Ta3VS8 (P-3m1)

This crystal was built from TaS2 (P-3m1) by replacing 25% of the Ta by V in an ordered pattern.

Method
We optimised the atoms and lattice with plane-wave r2SCAN+D3(BJ), keeping the symmetry. For comparison we relaxed it with the hybrid HSE06+D3(BJ).

Computing times, on virtual CPUs of a shared AMD EPYC server
Method | k-points | One run
r2SCAN+D3(BJ) | 6×6×6 | 1.8 min on 1 CPU
r2SCAN+D3(BJ)-ATM | 6×6×6 | 2 min on 2 CPUs
HSE06+D3(BJ) | 6×6×6 | 79 s on 12 CPUs
PBEsol+DMFT (w2dynamics) | 6×6×6 | not given
One run is the wall time to compute the 12-atom cell from scratch, at fixed geometry with those k-points, plus any analysis of its bands, orbitals and charges, which differs between methods. DMFT's k-points and times are for primitive cells, which can have fewer atoms, and one run covers its bands and all the iterations of its loop.

r2SCAN+D3(BJ) tends to overstate a metal's moments. The formation energy's elemental references include the S8 molecule. HSE06+D3(BJ): In tests on layered crystals, this functional made a layer's own lattice about 1% too small, and put the layers about 3% too close. HSE06+D3(BJ) tends to make a metal's bands too wide and its moments too large, so a GGA is often nearer to measurement. Bulk Ta3VS8 was computed with parallel spins. At its relaxed geometry under rVV10, the lower of two antiparallel starts ends about 30 meV per magnetic atom lower, so the moment, gap and stability given are not the ground state's. That test may not hold for r2SCAN+D3(BJ), which finds much larger moments.

Structure
The crystal is trigonal (P-3m1). Its primitive cell in extended XYZ format, in Å:
12
Lattice="0 0 -5.8309 3.385 -5.863 0 -3.385 -5.863 0" pbc="T T T"
S 0 -9.782 -4.368
S 1.702 -6.835 -4.368
S -1.702 -6.835 -4.368
S 0 -3.909 -4.326
S -1.702 -4.891 -1.462
S 0 -1.944 -1.462
S 0 -7.817 -1.505
S 1.702 -4.891 -1.462
V 0 0 0
Ta -1.692 -2.931 0
Ta 1.692 -2.931 0
Ta 0 -5.863 0

Properties
Formation energy (eV/atom): r2SCAN+D3(BJ) gives −1.261, HSE06+D3(BJ) gives −1.265
Spin moment per atom (μB): r2SCAN+D3(BJ) gives 0.21, HSE06+D3(BJ) gives 0.24
Volume per atom (Å³): r2SCAN+D3(BJ) gives 19.29, HSE06+D3(BJ) gives 18.12

It has no band gap in r2SCAN+D3(BJ), and the states at the Fermi level are mainly Ta d and V d. It has none in HSE06+D3(BJ) either. Dynamical mean-field theory (PBEsol+DMFT in w2dynamics; U = 4.9 eV and J = 0.64 eV on V d; a static U of 3 eV on S p) describes the paramagnet at 600 K. Such results depend on U and J, and some true Mott insulators stay metals. The paramagnet is a bad metal, in which d electrons of V scatter too strongly to form quasiparticles, so it has no mass enhancement. It has unscreened d moments of up to 2.1 μB.

Stability
At 0 K, r2SCAN+D3(BJ) finds no imaginary vibration at the zone centre. Its r2SCAN+D3(BJ) energy of mixing from TaS2 and VS2 in the P-3m1 structure is −38 meV/atom.